Relaxed structures: H2ZnO2

Sheets with different numbers of (0001) layers were taken from layered H2ZnO2, stacked as in the bulk. Indices refer to the conventional cell of the ordered crystal (P-3m1). Each sheet stands free in vacuum, and its atoms and in-plane lattice relaxed.

H2ZnO2 (P-3m1), relaxed in r2SCAN+D3(BJ):
{"group": "P-3m1", "cell": {"a": 3.175, "c": 4.532}, "sites": [["H", "2d", "1/3", "2/3", 0.4403], ["O", "2d", "1/3", "2/3", 0.2277], ["Zn", "1a", 0, 0, 0]]}

H2ZnO2 (P-3m1), relaxed in r2SCAN+D3(BJ)-ATM:
{"group": "P-3m1", "cell": {"a": 3.179, "c": 4.552}, "sites": [["H", "2d", "1/3", "2/3", 0.4383], ["O", "2d", "1/3", "2/3", 0.2267], ["Zn", "1a", 0, 0, 0]]}

A sheet of H2ZnO2 (P-3m1), 1 layer, relaxed in r2SCAN+D3(BJ):
5
Lattice="3.1661 0 0 -1.583 2.7419 0 0 0 17.0249" pbc="T T F"
H 1.583 0.914 6.525
O 1.583 0.914 7.483
Zn 0 0 8.512
O 0 1.828 9.542
H 0 1.828 10.5

A sheet of H2ZnO2 (P-3m1), 1 layer, relaxed in PBE+D3(BJ):
5
Lattice="3.2144 0 0 -1.6072 2.7837 0 0 0 17.0249" pbc="T T F"
H 1.607 0.928 6.513
O 1.607 0.928 7.48
Zn 0 0 8.512
O 0 1.856 9.545
H 0 1.856 10.512

A sheet of H2ZnO2 (P-3m1), 1 layer, relaxed in r2SCAN+D3(BJ)-ATM:
5
Lattice="3.1673 0 0 -1.5836 2.7429 0 0 0 17.0249" pbc="T T F"
H 1.584 0.914 6.525
O 1.584 0.914 7.483
Zn 0 0 8.512
O 0 1.829 9.541
H 0 1.829 10.499

A sheet of H2ZnO2 (P-3m1), 2 layers, relaxed in r2SCAN+D3(BJ):
10
Lattice="3.1703 0 0 -1.5852 2.7456 0 0 0 21.5526" pbc="T T F"
H 1.585 0.915 6.515
O 1.585 0.915 7.473
Zn 0 0 8.5
O 0 1.83 9.536
H 0 1.83 10.499
H 1.585 0.915 11.054
O 1.585 0.915 12.017
Zn 0 0 13.052
O 0 1.83 14.08
H 0 1.83 15.038

A sheet of H2ZnO2 (P-3m1), 2 layers, relaxed in PBE+D3(BJ):
10
Lattice="3.2165 0 0 -1.6082 2.7855 0 0 0 21.5526" pbc="T T F"
H 1.608 0.929 6.495
O 1.608 0.929 7.462
Zn 0 0 8.493
O 0 1.857 9.53
H 0 1.857 10.502
H 1.608 0.929 11.05
O 1.608 0.929 12.023
Zn 0 0 13.06
O 0 1.857 14.091
H 0 1.857 15.057

A sheet of H2ZnO2 (P-3m1), 2 layers, relaxed in r2SCAN+D3(BJ)-ATM:
10
Lattice="3.1728 0 0 -1.5864 2.7478 0 0 0 21.5526" pbc="T T F"
H 1.586 0.916 6.508
O 1.586 0.916 7.466
Zn 0 0 8.492
O 0 1.832 9.527
H 0 1.832 10.49
H 1.586 0.916 11.062
O 1.586 0.916 12.025
Zn 0 0 13.06
O 0 1.832 14.087
H 0 1.832 15.045

A sheet of H2ZnO2 (P-3m1), 3 layers, relaxed in r2SCAN+D3(BJ):
15
Lattice="3.1719 0 0 -1.5859 2.7469 0 0 0 26.0804" pbc="T T F"
H 1.586 0.916 6.513
O 1.586 0.916 7.471
Zn 0 0 8.498
O 0 1.831 9.532
H 0 1.831 10.496
H 1.586 0.916 11.044
O 1.586 0.916 12.007
Zn 0 0 13.04
O 0 1.831 14.074
H 0 1.831 15.037
H 1.586 0.916 15.585
O 1.586 0.916 16.548
Zn 0 0 17.583
O 0 1.831 18.61
H 0 1.831 19.568

A sheet of H2ZnO2 (P-3m1), 3 layers, relaxed in PBE+D3(BJ):
15
Lattice="3.2169 0 0 -1.6084 2.7859 0 0 0 26.0804" pbc="T T F"
H 1.608 0.929 6.474
O 1.608 0.929 7.44
Zn 0 0 8.471
O 0 1.857 9.507
H 0 1.857 10.479
H 1.608 0.929 11.032
O 1.608 0.929 12.004
Zn 0 0 13.04
O 0 1.857 14.076
H 0 1.857 15.048
H 1.608 0.929 15.601
O 1.608 0.929 16.573
Zn 0 0 17.61
O 0 1.857 18.64
H 0 1.857 19.607

A sheet of H2ZnO2 (P-3m1), 4 layers, relaxed in r2SCAN+D3(BJ):
20
Lattice="3.1723 0 0 -1.5861 2.7473 0 0 0 30.6082" pbc="T T F"
H 1.586 0.916 6.505
O 1.586 0.916 7.463
Zn 0 0 8.489
O 0 1.832 9.524
H 0 1.832 10.487
H 1.586 0.916 11.038
O 1.586 0.916 12.001
Zn 0 0 13.034
O 0 1.832 14.068
H 0 1.832 15.031
H 1.586 0.916 15.577
O 1.586 0.916 16.54
Zn 0 0 17.574
O 0 1.832 18.607
H 0 1.832 19.57
H 1.586 0.916 20.121
O 1.586 0.916 21.084
Zn 0 0 22.119
O 0 1.832 23.146
H 0 1.832 24.104

A sheet of H2ZnO2 (P-3m1), 4 layers, relaxed in PBE+D3(BJ):
20
Lattice="3.2176 0 0 -1.6088 2.7865 0 0 0 30.6082" pbc="T T F"
H 1.609 0.929 6.475
O 1.609 0.929 7.442
Zn 0 0 8.472
O 0 1.858 9.509
H 0 1.858 10.481
H 1.609 0.929 11.022
O 1.609 0.929 11.994
Zn 0 0 13.029
O 0 1.858 14.065
H 0 1.858 15.037
H 1.609 0.929 15.571
O 1.609 0.929 16.544
Zn 0 0 17.579
O 0 1.858 18.614
H 0 1.858 19.587
H 1.609 0.929 20.127
O 1.609 0.929 21.099
Zn 0 0 22.136
O 0 1.858 23.166
H 0 1.858 24.133

A sheet of H2ZnO2 (P-3m1), 4 layers, relaxed in r2SCAN+D3(BJ)-ATM:
20
Lattice="3.1759 0 0 -1.588 2.7504 0 0 0 30.6082" pbc="T T F"
H 1.588 0.917 6.481
O 1.588 0.917 7.439
Zn 0 0 8.465
O 0 1.834 9.499
H 0 1.834 10.462
H 1.588 0.917 11.029
O 1.588 0.917 11.993
Zn 0 0 13.026
O 0 1.834 14.059
H 0 1.834 15.022
H 1.588 0.917 15.586
O 1.588 0.917 16.549
Zn 0 0 17.582
O 0 1.834 18.616
H 0 1.834 19.579
H 1.588 0.917 20.146
O 1.588 0.917 21.109
Zn 0 0 22.143
O 0 1.834 23.169
H 0 1.834 24.127
